Relaxed structures: TaNbC2

One point defect at a time was put into TaNbC2: C vacancy (site 1 of 2); C vacancy (site 2 of 2); Nb vacancy. The perfect cell has 28 atoms. Its lattice was held, and the atoms relaxed.

TaNbC2 (R3m), relaxed in r2SCAN:
{"group": "R3m", "cell": {"a": 3.118, "c": 16.23}, "sites": [["C", "3a", 0, 0, 0.4194], ["C", "3a", 0, 0, 0.5919], ["Nb", "3a", 0, 0, 0.1777], ["Ta", "3a", 0, 0, 0]]}

A neutral C vacancy (site 1 of 2) in TaNbC2 (R3m), 28-atom cell, relaxed in r2SCAN:
{"group": "R3", "cell": {"a": 8.251, "c": 16.23}, "sites": [["C", "3a", 0, 0, 0.729], ["C", "9b", 0.047, 0.2358, 0.4031], ["C", "9b", 0.0498, 0.241, 0.229], ["C", "9b", 0.1417, 0.7149, 0.5619], ["C", "9b", 0.142, 0.7123, 0.7346], ["Nb", "3a", 0, 0, 0.3209], ["Nb", "9b", 0.044, 0.2366, 0.9866], ["Nb", "9b", 0.1372, 0.7171, 0.3222], ["Ta", "3a", 0, 0, 0.1444], ["Ta", "9b", 0.0428, 0.2348, 0.8095], ["Ta", "9b", 0.1347, 0.7173, 0.1418]]}

A neutral C vacancy (site 1 of 2) in TaNbC2 (R3m), 28-atom cell, relaxed in PBEsol:
{"group": "R3", "cell": {"a": 8.194, "c": 16.158}, "sites": [["C", "3a", 0, 0, 0.1286], ["C", "9b", 0.0457, 0.8086, 0.79], ["C", "9b", 0.0481, 0.8083, 0.9613], ["C", "9b", 0.1422, 0.4259, 0.2943], ["C", "9b", 0.1444, 0.4307, 0.1217], ["Nb", "3a", 0, 0, 0.536], ["Nb", "9b", 0.0502, 0.8041, 0.2015], ["Nb", "9b", 0.1409, 0.43, 0.5368], ["Ta", "3a", 0, 0, 0.7129], ["Ta", "9b", 0.0503, 0.8019, 0.3819], ["Ta", "9b", 0.1416, 0.4315, 0.7143]]}

A neutral C vacancy (site 2 of 2) in TaNbC2 (R3m), 28-atom cell, relaxed in r2SCAN:
{"group": "R3", "cell": {"a": 8.251, "c": 16.23}, "sites": [["C", "3a", 0, 0, 0.5645], ["C", "9b", 0.0475, 0.2391, 0.228], ["C", "9b", 0.0477, 0.2386, 0.4018], ["C", "9b", 0.1417, 0.7154, 0.7351], ["C", "9b", 0.1424, 0.712, 0.5629], ["Nb", "3a", 0, 0, 0.3206], ["Nb", "9b", 0.0454, 0.2379, 0.988], ["Nb", "9b", 0.1452, 0.7145, 0.3173], ["Ta", "3a", 0, 0, 0.1429], ["Ta", "9b", 0.0465, 0.239, 0.812], ["Ta", "9b", 0.1398, 0.7122, 0.1419]]}

A neutral C vacancy (site 2 of 2) in TaNbC2 (R3m), 28-atom cell, relaxed in PBEsol:
{"group": "R3", "cell": {"a": 8.194, "c": 16.158}, "sites": [["C", "3a", 0, 0, 0.2923], ["C", "9b", 0.0453, 0.8088, 0.9604], ["C", "9b", 0.049, 0.8084, 0.7897], ["C", "9b", 0.1417, 0.4275, 0.2953], ["C", "9b", 0.1425, 0.428, 0.1229], ["Nb", "3a", 0, 0, 0.5364], ["Nb", "9b", 0.0479, 0.812, 0.2059], ["Nb", "9b", 0.1412, 0.4287, 0.5357], ["Ta", "3a", 0, 0, 0.7144], ["Ta", "9b", 0.0458, 0.8068, 0.3818], ["Ta", "9b", 0.1407, 0.4275, 0.7119]]}

A neutral Nb vacancy in TaNbC2 (R3m), 28-atom cell, relaxed in r2SCAN:
{"group": "R3", "cell": {"a": 8.251, "c": 16.23}, "sites": [["C", "3a", 0, 0, 0.7036], ["C", "3a", 0, 0, 0.8768], ["C", "9b", 0.0489, 0.2536, 0.3686], ["C", "9b", 0.0494, 0.2435, 0.5436], ["C", "9b", 0.1424, 0.7104, 0.8781], ["C", "9b", 0.1432, 0.714, 0.7066], ["Nb", "9b", 0.044, 0.2369, 0.1303], ["Nb", "9b", 0.1464, 0.7183, 0.4612], ["Ta", "3a", 0, 0, 0.3047], ["Ta", "9b", 0.0531, 0.2393, 0.9538], ["Ta", "9b", 0.1494, 0.7181, 0.2825]]}

A neutral Nb vacancy in TaNbC2 (R3m), 28-atom cell, relaxed in PBEsol:
{"group": "R3", "cell": {"a": 8.194, "c": 16.158}, "sites": [["C", "3a", 0, 0, 0.0098], ["C", "3a", 0, 0, 0.8384], ["C", "9b", 0.0447, 0.8103, 0.5034], ["C", "9b", 0.0476, 0.8102, 0.674], ["C", "9b", 0.1276, 0.4114, 0.0116], ["C", "9b", 0.1408, 0.425, 0.8384], ["Nb", "9b", 0.0508, 0.8116, 0.9191], ["Nb", "9b", 0.1409, 0.4289, 0.2503], ["Ta", "3a", 0, 0, 0.4128], ["Ta", "9b", 0.051, 0.8154, 0.0978], ["Ta", "9b", 0.1466, 0.4276, 0.4272]]}
